Relaxed structures from a DFT study of interstitial Mg in AlAs (F-43m)

They can include metastable forms, forms that only their symmetry keeps from distorting, and reference structures, such as a clean host or a free molecule. Many lattices were held, and may come from another functional.

A supercell with the defect (32 Al, 32 As and 1 Mg atoms, charge +2), relaxed in r2SCAN:
65
Lattice="0 11.3537 0 -11.3537 0 0 0 0 11.3537" pbc="T T T"
Al -5.677 0 0.009
Al -8.506 2.848 0.009
Al -5.677 5.677 0.008
Al 0 5.677 0.009
Al -2.848 8.506 0.009
Al 0 0 0.124
Al -2.899 2.9 0.061
Al -8.454 8.454 0.061
As -9.915 1.438 1.44
As -4.266 1.412 1.427
As -7.094 4.26 1.423
As -1.413 4.264 1.427
As -9.942 7.088 1.427
As -4.261 7.093 1.423
As -7.089 9.941 1.427
As -1.439 9.914 1.44
Al -8.506 0 2.838
Al -2.847 0 2.838
Al -5.677 2.847 2.838
Al 0 2.848 2.838
Al -8.507 5.677 2.838
Al -2.846 5.677 2.838
Al -5.677 8.507 2.838
Al 0 8.507 2.838
As -1.44 1.438 4.238
As -9.915 9.914 4.238
As -7.089 1.412 4.251
As -9.942 4.264 4.251
As -4.261 4.26 4.255
As -7.094 7.093 4.256
As -1.413 7.088 4.251
As -4.266 9.941 4.251
Al 0 0 5.552
Al -8.454 2.9 5.615
Al -2.899 8.454 5.615
Al -5.677 0 5.668
Al -2.848 2.848 5.667
Al -5.677 5.677 5.669
Al 0 5.677 5.668
Al -8.506 8.506 5.667
As -4.279 1.438 7.077
As -9.901 1.453 7.063
As -7.089 4.264 7.104
As -1.439 4.277 7.077
As -9.915 7.075 7.077
As -4.266 7.088 7.104
As -7.076 9.914 7.077
As -1.454 9.9 7.062
Al -8.391 0 8.515
Al -2.963 0 8.515
Mg 0 -0.001 8.516
Al -5.677 2.848 8.515
Al 0 2.963 8.515
Al -8.506 5.677 8.515
Al -2.847 5.677 8.515
Al 0 8.391 8.515
Al -5.677 8.507 8.515
As -4.266 4.264 9.928
As -7.089 7.088 9.928
As -7.076 1.438 9.955
As -1.454 1.453 9.969
As -9.916 4.277 9.955
As -1.44 7.075 9.955
As -9.901 9.9 9.969
As -4.279 9.914 9.955

A supercell with the defect (108 Al, 108 As and 1 Mg atoms, charge +2), relaxed in r2SCAN:
217
Lattice="0 17.0306 0 -17.0306 0 0 0 0 17.0306" pbc="T T T"
Al -5.703 0.003 0.011
Al -8.516 2.844 0.005
Al -14.18 2.851 0.012
Al -11.349 5.682 0.003
Al -5.688 5.687 0.008
Al -0.004 5.702 0.011
Al -14.187 8.514 0.005
Al -8.516 8.515 0.004
Al -2.844 8.516 0.006
Al -17.027 11.328 0.011
Al -11.343 11.343 0.008
Al -5.683 11.348 0.004
Al -8.515 14.186 0.006
Al -2.852 14.179 0.013
Al -11.328 17.027 0.011
Al -0.001 -0.001 0.135
Al -2.908 2.907 0.07
Al -14.123 14.122 0.07
As -15.59 1.44 1.449
As -9.929 1.423 1.426
As -4.269 1.409 1.431
As -12.767 4.263 1.425
As -7.098 4.259 1.422
As -1.41 4.268 1.43
As -15.608 7.101 1.426
As -9.934 7.097 1.422
As -4.26 7.097 1.422
As -12.771 9.933 1.422
As -7.098 9.932 1.423
As -1.424 9.928 1.427
As -15.622 12.761 1.431
As -9.934 12.77 1.422
As -4.265 12.766 1.426
As -12.762 15.621 1.43
As -7.102 15.607 1.427
As -1.442 15.589 1.45
Al -8.516 0 2.845
Al -11.348 2.842 2.843
Al -5.688 2.846 2.849
Al -14.189 5.682 2.843
Al -8.516 5.68 2.842
Al -2.846 5.687 2.849
Al -11.35 8.515 2.842
Al -5.681 8.515 2.842
Al 0 8.515 2.845
Al -14.184 11.343 2.849
Al -8.515 11.35 2.842
Al -2.842 11.348 2.844
Al -11.344 14.184 2.849
Al -5.683 14.188 2.844
Al -2.85 0.004 2.865
Al -0.004 2.849 2.864
Al -17.027 14.181 2.865
Al -14.181 17.027 2.864
As -12.766 1.423 4.263
As -7.099 1.419 4.26
As -1.421 1.421 4.265
As -15.608 4.265 4.263
As -9.933 4.26 4.259
As -4.26 4.259 4.259
As -12.771 7.097 4.259
As -7.097 7.096 4.259
As -1.42 7.098 4.26
As -15.612 9.932 4.26
As -9.934 9.933 4.259
As -4.261 9.932 4.26
As -12.771 12.771 4.259
As -7.098 12.77 4.26
As -1.424 12.765 4.264
As -15.61 15.609 4.265
As -9.932 15.611 4.26
As -4.266 15.607 4.264
Al -11.347 0 5.676
Al -5.684 0 5.677
Al 0 0 5.677
Al -14.186 2.845 5.675
Al -8.515 2.843 5.676
Al -2.844 2.844 5.678
Al -11.35 5.681 5.676
Al -5.68 5.68 5.678
Al 0 5.684 5.676
Al -14.188 8.516 5.677
Al -8.515 8.515 5.677
Al -2.843 8.515 5.677
Al -5.681 11.35 5.677
Al 0 11.347 5.677
Al -11.35 11.35 5.678
Al -14.187 14.187 5.678
Al -8.516 14.188 5.677
Al -2.844 14.186 5.676
As -15.609 1.421 7.089
As -9.932 1.419 7.093
As -4.265 1.423 7.091
As -12.77 4.26 7.094
As -7.097 4.26 7.095
As -1.423 4.265 7.09
As -15.611 7.099 7.093
As -9.934 7.097 7.095
As -4.26 7.097 7.095
As -12.771 9.933 7.095
As -7.097 9.933 7.096
As -1.42 9.932 7.094
As -15.608 12.766 7.091
As -9.934 12.77 7.095
As -4.26 12.77 7.096
As -12.766 15.608 7.09
As -7.099 15.611 7.094
As -1.421 15.609 7.089
Al -14.181 0.005 8.489
Al -8.515 0 8.508
Al -11.342 2.847 8.504
Al -5.682 2.842 8.51
Al -17.026 2.85 8.489
Al -14.183 5.689 8.504
Al -8.514 5.681 8.511
Al -2.841 5.682 8.51
Al -11.35 8.517 8.511
Al -5.68 8.515 8.512
Al 0 8.516 8.508
Al -14.189 11.349 8.51
Al -2.846 11.343 8.505
Al -8.516 11.35 8.512
Al -11.349 14.189 8.51
Al -5.688 14.184 8.505
Al -0.004 14.181 8.49
Al -2.849 17.027 8.49
As -12.761 1.41 9.923
As -7.102 1.423 9.927
As -1.44 1.441 9.904
As -15.62 4.27 9.923
As -9.933 4.26 9.932
As -4.264 4.264 9.929
As -12.77 7.098 9.932
As -7.097 7.097 9.932
As -1.423 7.102 9.927
As -15.608 9.929 9.927
As -9.933 9.933 9.932
As -4.26 9.933 9.933
As -12.767 12.767 9.929
As -7.098 12.77 9.933
As -1.41 12.762 9.924
As -15.59 15.59 9.904
As -9.929 15.608 9.927
As -4.269 15.621 9.924
Al 0.001 0.001 11.219
Al -11.327 0.005 11.342
Al -8.513 2.844 11.348
Al -14.121 2.909 11.283
Al -2.851 2.851 11.341
Al -17.026 5.703 11.342
Al -11.342 5.689 11.345
Al -14.186 8.517 11.348
Al -8.515 8.516 11.349
Al -2.844 8.514 11.348
Al -5.688 11.343 11.346
Al -0.004 11.328 11.343
Al -2.908 14.122 11.285
Al -14.18 14.18 11.341
Al -8.517 14.187 11.348
Al -5.702 17.027 11.343
Al -5.682 5.682 11.35
Al -11.348 11.349 11.35
As -15.575 1.456 12.736
As -1.455 15.576 12.738
As -9.927 1.421 12.771
As -4.288 1.44 12.752
As -12.761 4.27 12.782
As -7.102 4.265 12.769
As -1.44 4.288 12.751
As -15.609 7.104 12.771
As -9.932 7.099 12.773
As -4.265 7.102 12.77
As -12.766 9.929 12.769
As -7.099 9.932 12.773
As -1.421 9.927 12.771
As -15.59 12.743 12.752
As -9.929 12.766 12.77
As -4.269 12.761 12.783
As -12.743 15.59 12.751
As -7.103 15.609 12.771
Al -14.058 0 14.191
Al -8.515 0 14.192
Al -2.973 -0.001 14.193
Mg 0.001 0.001 14.192
Al -5.702 2.849 14.196
Al -11.328 2.85 14.187
Al 0 2.973 14.191
Al -14.181 5.703 14.187
Al -8.515 5.684 14.192
Al -2.849 5.702 14.196
Al -11.347 8.516 14.192
Al -5.684 8.515 14.192
Al 0 8.515 14.192
Al -14.181 11.328 14.196
Al -8.516 11.347 14.192
Al -2.85 11.327 14.189
Al -0.001 14.057 14.193
Al -11.328 14.181 14.196
Al -5.703 14.181 14.189
As -12.743 1.441 15.632
As -7.103 1.421 15.614
As -1.455 1.454 15.647
As -15.59 4.288 15.632
As -9.929 4.265 15.615
As -4.269 4.268 15.602
As -12.766 7.102 15.615
As -7.099 7.098 15.612
As -1.421 7.103 15.613
As -15.61 9.927 15.614
As -9.932 9.932 15.612
As -4.266 9.928 15.616
As -1.442 12.742 15.634
As -12.762 12.762 15.602
As -7.102 12.765 15.616
As -15.576 15.576 15.647
As -9.927 15.609 15.613
As -4.289 15.589 15.634

A supercell with the defect (32 Al, 32 As and 1 Mg atoms, charge +2), relaxed in HSE06 with r2SCAN's correction to the forces for the k-mesh:
65
Lattice="0 11.3524 0 -11.3524 0 0 0 0 11.3524" pbc="T T T"
Al -5.676 0 0.008
Al -8.505 2.848 0.009
Al -5.676 5.677 0.008
Al 0 5.677 0.008
Al -2.847 8.506 0.009
Al 0.001 0.001 0.121
Al -2.902 2.902 0.063
Al -8.45 8.451 0.063
As -9.915 1.438 1.439
As -4.266 1.411 1.428
As -7.093 4.259 1.423
As -1.412 4.265 1.428
As -9.942 7.087 1.428
As -4.26 7.092 1.422
As -7.088 9.94 1.428
As -1.439 9.914 1.439
Al -8.506 0 2.838
Al -2.846 0 2.838
Al -5.676 2.846 2.838
Al 0 2.846 2.838
Al -8.506 5.676 2.838
Al -2.846 5.677 2.838
Al -5.676 8.506 2.838
Al 0 8.507 2.838
As -1.439 1.438 4.238
As -1.412 7.087 4.25
As -9.915 9.913 4.238
As -4.266 9.94 4.25
As -7.088 1.411 4.25
As -9.942 4.264 4.25
As -4.261 4.259 4.255
As -7.093 7.092 4.255
Al 0 0 5.554
Al -8.451 2.902 5.613
Al -2.902 8.451 5.612
Al -5.676 0 5.668
Al -2.847 2.848 5.667
Al -5.676 5.676 5.668
Al 0 5.676 5.668
Al -8.505 8.505 5.667
As -4.277 1.438 7.076
As -9.899 1.453 7.061
As -7.088 4.264 7.104
As -1.439 4.276 7.077
As -9.915 7.075 7.077
As -4.266 7.087 7.103
As -7.076 9.913 7.077
As -1.455 9.897 7.06
Al -8.392 0 8.514
Al -2.959 0.001 8.514
Mg -0.001 -0.001 8.515
Al -5.676 2.846 8.514
Al 0 2.96 8.514
Al -8.506 5.676 8.514
Al -2.846 5.677 8.514
Al 0 8.393 8.514
Al -5.676 8.507 8.514
As -4.266 4.265 9.926
As -7.088 7.087 9.926
As -7.077 1.438 9.954
As -1.455 1.454 9.97
As -9.915 4.276 9.954
As -1.439 7.075 9.953
As -9.898 9.897 9.97
As -4.277 9.914 9.953

A supercell with the defect (32 Al, 32 As and 1 Mg atoms, charge +2), relaxed in PBEsol with r2SCAN's correction to the forces for the k-mesh:
65
Lattice="0 11.3638 0 -11.3638 0 0 0 0 11.3638" pbc="T T T"
Al -5.682 0 0.006
Al -8.513 2.851 0.009
Al -5.682 5.682 0.008
Al 0 5.681 0.006
Al -2.851 8.513 0.01
Al 0 0 0.118
Al -2.908 2.907 0.067
Al -8.457 8.455 0.067
As -9.923 1.441 1.44
As -4.272 1.409 1.431
As -7.1 4.264 1.424
As -1.413 4.269 1.43
As -9.955 7.092 1.431
As -4.266 7.098 1.425
As -1.442 9.922 1.441
As -7.094 9.951 1.43
Al -8.516 0.001 2.84
Al -2.847 0 2.841
Al -5.681 2.85 2.84
Al 0.001 2.847 2.84
Al -8.514 5.682 2.841
Al -2.849 5.682 2.841
Al -5.682 8.515 2.841
Al 0 8.517 2.841
As -1.441 1.44 4.242
As -9.923 9.923 4.242
As -7.094 1.411 4.253
As -9.953 4.27 4.253
As -4.265 4.264 4.259
As -7.1 7.099 4.259
As -1.412 7.093 4.253
As -4.271 9.951 4.254
Al 0 0 5.563
Al -8.455 2.909 5.614
Al -2.908 8.455 5.616
Al -5.681 0.001 5.675
Al -2.85 2.851 5.672
Al -5.681 5.682 5.673
Al 0.001 5.683 5.675
Al -8.513 8.514 5.672
As -4.281 1.441 7.082
As -9.903 1.461 7.062
As -7.094 4.27 7.112
As -1.441 4.281 7.083
As -9.923 7.083 7.082
As -4.272 7.092 7.114
As -7.083 9.923 7.083
As -1.461 9.903 7.063
Al -8.404 0 8.522
Al -2.959 0 8.523
Mg 0 0 8.523
Al -5.681 2.848 8.522
Al 0 2.959 8.522
Al -8.516 5.683 8.522
Al -2.847 5.682 8.523
Al 0 8.404 8.523
Al -5.682 8.517 8.523
As -4.271 4.269 9.935
As -7.094 7.093 9.935
As -7.083 1.44 9.964
As -1.461 1.46 9.984
As -9.923 4.281 9.964
As -1.442 7.082 9.965
As -9.904 9.903 9.984
As -4.281 9.922 9.965
